Computed properties of CsRb2PF6 (R3)

CsRb2PF6 was modelled from Rb3SbF6 (R3) by replacing 33.3% of the Rb by Cs in an ordered pattern, then replacing Sb by P.

How was it computed?
We optimised the atoms and lattice with plane-wave HSE06 in our DFT code, keeping the symmetry. For comparison we relaxed it with r2SCAN (our DFT code) and the machine-learned potential SevenNet-0.

Computing times, on virtual CPUs of a shared AMD EPYC server
Method | k-points | One run
HSE06 (our DFT code) | 5×5×5 | 74 s on 4 CPUs
r2SCAN (our DFT code) | 5×5×5 | 62 s on 1 CPU
revTPSS (VASP) | 5×5×5 | not given
mBEEF (VASP) | 5×5×5 | not given
CAM-B3LYP (our DFT code) | 3×3×3 | 81 s on 1 CPU
HSE06+BSE (VASP) | 4×4×4 | not given
SevenNet-0 | n/a | under 1 s on 1 CPU
One run is the wall time to compute the 10-atom cell from scratch, at fixed geometry with those k-points, plus any analysis of its bands, orbitals and charges, which differs between methods. Semilocal runs correct the energies, forces and stresses of CAM-B3LYP (our DFT code) for a coarse k-mesh, and a single run's time leaves them out. The time of a method with +BSE in its name includes its semilocal bands and screening, but not the run whose gap it borrows.

A machine-learned potential finds that this structure, once disturbed, distorts and gains at least 14 meV per atom. The formation energy's elemental references include orthorhombic P.

What does the calculation predict?
Band gap (eV): HSE06 gives 5.99, r2SCAN gives 5.18
Formation energy (eV/atom): HSE06 gives −2.537, r2SCAN gives −2.647, SevenNet-0 gives −2.431
Volume per atom (Å³): HSE06 gives 22.19, r2SCAN gives 20.73, SevenNet-0 gives 21.45
Bulk modulus (GPa): SevenNet-0 gives 20

In HSE06 the gap is indirect. CAM-B3LYP typically makes a semiconductor's gap 2.5 eV too wide. The hybrid CAM-B3LYP in our DFT code disagrees on the band gap, giving 9.02 eV. Excitons were added by the Bethe-Salpeter equation (HSE06+BSE, in VASP), on PBEsol bands moved rigidly to the gap of HSE06. In tests, such excitons' binding energies lay up to 35% above those of published calculations. The ions are held still. In a polar crystal their screening weakens the real binding, at times severalfold if it is well under 1 eV. The equation's k-mesh and limited bands can put its refractive index 5% off, or 10% near the absorption edge. HSE06's gap is often 1 to 3 eV too narrow in a wide-gap crystal, and about 1 eV in a thin film, which puts the excitons too low by as much, and an index up to 15% too high. In HSE06+BSE, the lowest direct exciton's binding energy is 1.61 eV, the lowest bright exciton's energy is 4.53 eV and the mean refractive index at 589 nm is 1.59. The binding energy counts from the smallest direct gap, and that exciton is bright.

What is known of its stability?
At 0 K, HSE06 finds no imaginary vibration at the zone centre, though PBEsol in our DFT code finds almost no stiffness against one strain.

Where are the atoms?
The crystal is trigonal (R3). Its primitive cell in fractional coordinates:
a, b, c = 6.569, 6.569, 6.569 Å; α, β, γ = 64.91°, 64.91°, 64.91°
F 0.0663 0.4187 0.6281
F 0.6281 0.0663 0.4187
F 0.4187 0.6281 0.0663
F 0.8666 0.613 0.988
F 0.988 0.8666 0.613
F 0.613 0.988 0.8666
Cs 0.0143 0.0143 0.0143
Rb 0.2616 0.2616 0.2616
Rb 0.4919 0.4919 0.4919
P 0.7621 0.7621 0.7621